Relaxed structures: LaNb2O6

Films of LaNb2O6 with (110) faces were cut to different thicknesses. Each has the bulk's composition, and bare surfaces. Indices refer to the conventional cell of the ordered crystal (C2/m). The in-plane lattice was held at the bulk's, and all atoms relaxed.

LaNb2O6 (C2/m), relaxed in PBEsol:
{"group": "C2/m", "cell": {"a": 9.575, "b": 4.051, "c": 7.205, "beta": 115.53}, "sites": [["La", "2a", 0, 0, 0], ["Nb", "4i", 0.1841, 0, 0.5965], ["O", "4i", 0.0131, 0, 0.6803], ["O", "4i", 0.1548, 0.5, 0.1363], ["O", "4i", 0.1956, 0.5, 0.5962]]}

The (110) surface of LaNb2O6 (C2/m), 3.7 Å film, relaxed in r2SCAN:
9
Lattice="5.2174 -0.0154 0 -2.3676 6.6768 0 0 0 15.5331" pbc="T T F"
O -0.148 0.419 6.577
O 0.513 3.41 6.607
Nb 4.451 1.949 7.366
O 3.379 3.852 7.701
O 2.643 1.424 7.832
La -0.781 5.984 7.767
Nb 1.571 3.327 8.167
O 0.292 1.881 8.926
O 0.953 4.873 8.956

The (110) surface of LaNb2O6 (C2/m), 3.7 Å film, relaxed in PBEsol:
9
Lattice="5.1983 0.0003 0 -2.3391 6.6131 0 0 0 15.5331" pbc="T T F"
O -0.111 0.43 6.547
O 0.508 3.421 6.617
Nb 4.449 1.953 7.359
O 3.363 3.838 7.694
O 2.652 1.411 7.839
La -0.761 5.931 7.767
Nb 1.567 3.296 8.174
O 0.309 1.828 8.916
O 0.929 4.819 8.987

The (110) surface of LaNb2O6 (C2/m), 7.3 Å film, relaxed in r2SCAN:
18
Lattice="5.2174 -0.0154 0 -2.3676 6.6768 0 0 0 19.2011" pbc="T T F"
O 4.909 0.479 6.562
O 0.336 3.483 6.816
Nb 4.271 1.989 7.331
O 3.134 3.819 7.583
O 2.414 1.39 7.671
La -0.793 5.779 7.716
Nb 1.486 3.136 8.412
O -0.167 1.8 9.017
O 0.948 4.79 9.174
O -0.925 6.485 10.027
O 2.558 2.798 10.184
Nb 0.905 1.462 10.789
O -0.023 3.209 11.53
La 0.816 5.496 11.485
O 4.475 0.764 11.618
Nb 3.337 2.594 11.87
O 2.055 1.116 12.385
O 2.699 4.104 12.639

The (110) surface of LaNb2O6 (C2/m), 7.3 Å film, relaxed in PBEsol:
18
Lattice="5.1983 0.0003 0 -2.3391 6.6131 0 0 0 19.2011" pbc="T T F"
O 4.955 0.52 6.558
O 0.354 3.51 6.824
Nb 4.288 2.012 7.336
O 3.136 3.816 7.572
O 2.437 1.386 7.682
La -0.756 5.736 7.729
Nb 1.502 3.116 8.402
O -0.142 1.796 9.028
O 0.965 4.763 9.183
O -0.908 6.416 10.018
O 2.538 2.771 10.173
Nb 0.894 1.451 10.799
O -0.041 3.18 11.519
La 0.813 5.443 11.472
O 4.458 0.75 11.629
Nb 3.307 2.554 11.865
O 2.042 1.057 12.377
O 2.64 4.047 12.644

The (110) surface of LaNb2O6 (C2/m), 11.0 Å film, relaxed in r2SCAN:
27
Lattice="5.2174 -0.0154 0 -2.3676 6.6768 0 0 0 22.8691" pbc="T T F"
O -0.048 0.503 6.404
O 0.662 3.379 6.721
Nb -0.648 2.005 7.189
O 2.74 1.538 7.506
O 3.496 3.965 7.592
La -0.78 6.168 7.956
Nb 1.853 3.413 8.259
O 0.27 1.813 8.797
O 1.213 5.064 8.911
O 2.324 2.789 10.076
O -0.949 6.462 10.207
Nb 0.844 1.542 10.927
O -0.256 3.168 11.276
La 0.805 5.291 11.435
O 4.233 0.738 11.593
Nb 3.133 2.363 11.942
O 2.559 4.121 12.662
O 1.653 1.117 12.793
O 0.396 5.519 13.958
O 3.707 2.093 14.072
Nb 2.125 0.493 14.61
La 2.39 4.415 14.913
O -1.887 6.618 15.277
O 1.238 2.368 15.363
Nb -0.592 1.917 15.68
O 3.315 0.526 16.148
O -1.192 3.418 16.465

The (110) surface of LaNb2O6 (C2/m), 11.0 Å film, relaxed in PBEsol:
27
Lattice="5.1983 0.0003 0 -2.3391 6.6131 0 0 0 22.8691" pbc="T T F"
O -0.045 0.483 6.43
O 0.637 3.36 6.74
Nb -0.66 1.983 7.213
O 2.712 1.51 7.535
O 3.461 3.933 7.593
La -0.78 6.095 7.974
Nb 1.826 3.364 8.279
O 0.263 1.789 8.821
O 1.186 5.014 8.941
O 2.339 2.773 10.096
O -0.932 6.391 10.216
Nb 0.843 1.53 10.92
O -0.251 3.147 11.289
La 0.818 5.249 11.435
O 4.225 0.737 11.58
Nb 3.131 2.354 11.949
O 2.567 4.106 12.653
O 1.635 1.112 12.773
O 0.449 5.484 13.928
O 3.711 2.096 14.048
Nb 2.148 0.52 14.59
La 2.415 4.403 14.895
O 1.262 2.374 15.334
O -1.826 6.564 15.276
Nb -0.564 1.901 15.656
O 3.337 0.524 16.129
O -1.179 3.401 16.439

The (110) surface of LaNb2O6 (C2/m), 14.7 Å film, relaxed in r2SCAN:
36
Lattice="5.2174 -0.0154 0 -2.3676 6.6768 0 0 0 26.537" pbc="T T F"
O 0.038 0.61 6.345
O 0.741 3.496 6.699
Nb -0.579 2.103 7.128
O 2.814 1.62 7.402
O 3.548 4.058 7.557
La -0.659 6.24 7.871
Nb 1.913 3.508 8.259
O 0.309 1.914 8.741
O 1.277 5.098 8.948
O 2.446 2.711 9.977
O -0.901 6.564 10.087
Nb 0.863 1.603 10.854
O -0.156 3.233 11.246
O 4.289 0.812 11.471
La 0.675 5.472 11.599
Nb 3.194 2.46 11.93
O 2.628 4.196 12.513
O 1.807 1.022 12.565
O 3.757 2.191 13.972
O 0.567 5.693 14.024
Nb 2.369 0.753 14.607
La 2.521 4.418 14.938
O 1.274 2.401 15.066
O -1.866 6.672 15.291
Nb -0.517 1.626 15.683
O -1.121 3.341 16.45
O 3.117 0.502 16.56
O 1.918 4.792 17.589
O 0.037 1.315 17.796
Nb 1.283 6.382 18.278
La 3.855 3.65 18.666
O -0.352 5.832 18.98
O 2.75 1.593 19.135
Nb 0.925 1.125 19.409
O 2.454 6.394 19.838
O 0.308 2.619 20.192

The (110) surface of LaNb2O6 (C2/m), 14.7 Å film, relaxed in PBEsol:
36
Lattice="5.1983 0.0003 0 -2.3391 6.6131 0 0 0 26.537" pbc="T T F"
O 0.006 0.564 6.401
O 0.692 3.437 6.735
Nb -0.626 2.055 7.185
O 2.753 1.559 7.465
O 3.481 3.993 7.583
La -0.69 6.132 7.908
Nb 1.851 3.429 8.306
O 0.272 1.871 8.798
O 1.222 5.024 8.998
O 2.451 2.673 10.023
O -0.906 6.472 10.114
Nb 0.839 1.573 10.87
O -0.178 3.196 11.278
O 4.266 0.793 11.494
La 0.672 5.414 11.614
Nb 3.174 2.434 11.953
O 2.605 4.174 12.521
O 1.783 0.992 12.57
O 3.77 2.21 13.968
O 0.609 5.641 14.016
Nb 2.379 0.768 14.584
La 2.542 4.402 14.923
O 1.286 2.41 15.043
O 0.532 0.006 15.259
Nb -0.484 1.629 15.667
O -1.079 3.343 16.423
O 3.101 0.529 16.514
O 1.991 4.792 17.539
O 0.082 1.331 17.739
Nb 1.363 6.386 18.231
La -1.295 3.683 18.629
O -0.268 5.823 18.954
O 2.8 1.643 19.072
Nb 0.981 1.147 19.352
O 2.521 6.378 19.802
O 0.349 2.638 20.136
